Relaxed structures: BaAl2ZrO6

In BaAl2ZrO6, every Ba atom was replaced by Sr or Pb. Each began in the structure of BaAl2ZrO6, and the atoms and the lattice relaxed within its symmetry.

SrAl2ZrO6 (R32), unstable to distortion according to a learned potential, relaxed in PBEsol (Quantum ESPRESSO):
{"group": "R32", "cell": {"a": 5.262, "c": 12.752}, "sites": [["Al", "6c", 0, 0, 0.2529], ["O", "9d", 0, 0.4477, 0], ["O", "9e", 0, 0.608, 0.5], ["Sr", "3a", 0, 0, 0], ["Zr", "3b", 0, 0, 0.5]]}

SrAl2ZrO6 (R32), held on the lattice of BaAl2ZrO6, relaxed in PBEsol (Quantum ESPRESSO):
{"group": "R32", "cell": {"a": 5.346, "c": 13.121}, "sites": [["Al", "6c", 0, 0, 0.2546], ["O", "9d", 0, 0.4469, 0], ["O", "9e", 0, 0.6137, 0.5], ["Sr", "3a", 0, 0, 0], ["Zr", "3b", 0, 0, 0.5]]}
